HfSnSe2Te2 (C2/m)

The starting structure is that of HfSe2 (P-3m1), with 1/2 of the Hf replaced by Sn and 1/2 of the Se replaced by Te in one ordered arrangement.

The geometry is from rVV10 (our DFT code, 420 eV cutoff) under symmetry constraints. Single-point runs followed with the hybrid HSE12+SOC (our DFT code). Values from the hybrid HSE06+D3(BJ) (our DFT code) follow a separate relaxation.

Computing times, on virtual CPUs of a shared AMD EPYC server
Method | k-points | One run
rVV10 (our DFT code) | 9×6×9 | 1.7 min on 1 CPU
r2SCAN+D3(BJ) (our DFT code) | 9×6×9 | 1.7 min on 1 CPU
mBEEF (VASP) | 9×6×9 | not given
HSE12+SOC (our DFT code) | 7×5×7 | 7.4 min on 16 CPUs
HSE06+D3(BJ) (our DFT code) | 7×5×7 | 90 s on 6 CPUs
One run is the wall time to compute the 6-atom cell from scratch, at fixed geometry with those k-points, plus any analysis of its bands, orbitals and charges, which differs between methods.

HSE06+D3(BJ) (our DFT code): In tests on layered crystals, this functional made a layer's own lattice about 1% too small, and put the layers about 3% too close. HSE06+D3(BJ) tends to make a metal's bands too wide and its moments too large, so a GGA is often nearer to measurement. HSE12+SOC tends to make a metal's bands too wide and its moments too large, so a GGA is often nearer to measurement. HSE12 is a refit of the screened hybrid HSE06, with more exact exchange. The density of states is a broadened average over interpolated bands, and can be 20% or more from the value at the Fermi level itself. The geometry comes from the rVV10 functional, which tends to make lattice constants too large, by up to about 3%. A review of the runs doubts the density of states from r2SCAN+D3(BJ) (our DFT code), as this method may have relaxed the cell to another structure than the given one.

The crystal is monoclinic (C2/m). Its primitive cell in extended XYZ format, in Å:
6
Lattice="0 -3.9305 0 -7.309 0 0.0106 -3.6248 1.9652 -6.2562" pbc="T T T"
Se -6.139 -1.965 -4.77
Se -4.795 0 -1.476
Sn 0 0 0
Te -9.608 0 -4.375
Te -1.326 -1.965 -1.87
Hf -3.654 -1.965 0.005

Property | Method and value
Formation energy (eV/atom) | rVV10 gives −0.585, HSE06+D3(BJ) gives −0.728
Volume per atom (Å³) | rVV10 gives 29.98, HSE06+D3(BJ) gives 26.98
Bulk modulus (GPa) | rVV10 gives 36, HSE06+D3(BJ) gives 37
Density of states at E_F (states/eV per atom) | rVV10 gives 0.46, HSE06+D3(BJ) gives 0.29, HSE12+SOC gives 0.33
Shear modulus (GPa) | rVV10 gives 15, HSE06+D3(BJ) gives 17
Debye temperature from elasticity (K) | rVV10 gives 162, HSE06+D3(BJ) gives 170

It has no band gap in rVV10, and the states at the Fermi level are mainly Te p and Se p. It has none in HSE12+SOC or HSE06+D3(BJ) either.

At 0 K, rVV10 finds no imaginary vibration at the zone centre.